Orthorhombic MgSiB4 from first principles

This crystal was derived from MgAlB4 (P6/mmm) by replacing Al by Si, then rearranging the Mg and Si atoms into a pattern of space group Cmmm.

Method
Structure relaxed by r2SCAN in the program VASP. Relaxed separately: PBEsol (GPAW) and the machine-learned potential MACE-MPA-0.

Computing times, on virtual CPUs of a shared Intel Xeon server
Method | k-points | One run
r2SCAN (VASP) | 7×7×5 | not given
r2SCAN (GPAW) | 7×7×5 | 7.4 min on 8 CPUs
PBEsol (GPAW) | 7×7×5 | 4.8 min on 8 CPUs
TM (VASP) | 7×7×5 | not given
HSE06 (VASP) | 8×8×6 | not given
MACE-MPA-0 | n/a | under 1 s on 1 CPU
One run is the wall time to compute the 24-atom cell from scratch, at fixed geometry with those k-points, plus any analysis of its bands, orbitals and charges, which differs between methods. HSE06 (VASP) takes its exact exchange from every second k-point along each axis.

A machine-learned potential finds that this structure, once disturbed, distorts and gains at least 6 meV per atom. The density of states is a broadened average over interpolated bands, and can be 20% or more from the value at the Fermi level itself.

Structure
The crystal is orthorhombic, Cmmm (No. 65), with a = 6.035 Å, b = 10.453 Å, c = 6.783 Å. Its sites are B 16r (0.253, 0.0838, 0.239), 8n (0, 0.1671, 0.244), 8n (0, 0.3332, 0.238); Mg 2d (0, 0, 1/2), 4f (1/4, 1/4, 1/2), 2a (0, 0, 0); Si 2c (0, 1/2, 1/2), 4e (1/4, 1/4, 0), 2b (0, 1/2, 0).

Properties
Method | Formation energy (eV/atom) | Volume per atom (Å³) | Bulk modulus (GPa) | Density of states within 0.4 eV of E_F (states/eV per atom)
r2SCAN | 0.181 | 8.91 | n/a | 0.14
PBEsol | 0.123 | 8.89 | n/a | 0.15
MACE-MPA-0 | 0.106 | 8.94 | 166 | n/a

It has no band gap in r2SCAN, and the states at the Fermi level are mainly B p and Si s. It has none in HSE06 either.

Stability
At 0 K, MACE-MPA-0 finds it unstable, with imaginary vibration at the zone centre (down to 161i cm⁻¹). In r2SCAN another ordering, of space group Immm, lies 10 meV/atom lower.